Relaxed structures: MnFe4

Films of MnFe4 were cut with (001) or (010) faces. Each has the bulk's composition, and bare surfaces. Indices refer to the conventional cell of the ordered crystal (Fmmm). On the cubic axes of the simpler crystal in which Mn and Fe aren't told apart, (001) is of the type {110} and (010) is of the type {110}. The in-plane lattice was held at the bulk's, and all atoms relaxed.

MnFe4 (Fmmm), spin-polarized, relaxed in r2SCAN (VASP) (doubtful):
{"group": "Fmmm", "cell": {"a": 2.97, "b": 4.079, "c": 20.412}, "sites": [["Fe", "8i", 0, 0, 0.2015], ["Fe", "8i", 0, 0, 0.3957], ["Mn", "4a", 0, 0, 0]]}

The (001) surface of MnFe4 (Fmmm), 9.9 Å film, spin-polarized, relaxed in PBEsol (our DFT code):
5
Lattice="2.4025 0 0 -0.8028 2.2644 0 0 0 20.9102" pbc="T T F"
Fe 0.8 1.132 6.526
Fe 0 0 8.488
Mn 0.8 1.132 10.455
Fe 0 0 12.423
Fe 0.8 1.132 14.384

The (001) surface of MnFe4 (Fmmm), 9.9 Å film, spin-polarized, relaxed in r2SCAN (our DFT code):
5
Lattice="2.4516 0.0094 0 -0.8104 2.3137 0 0 0 20.9102" pbc="T T F"
Fe 0.821 1.162 6.447
Fe 0 0 8.466
Mn 0.821 1.162 10.455
Fe 0 0 12.445
Fe 0.821 1.162 14.464
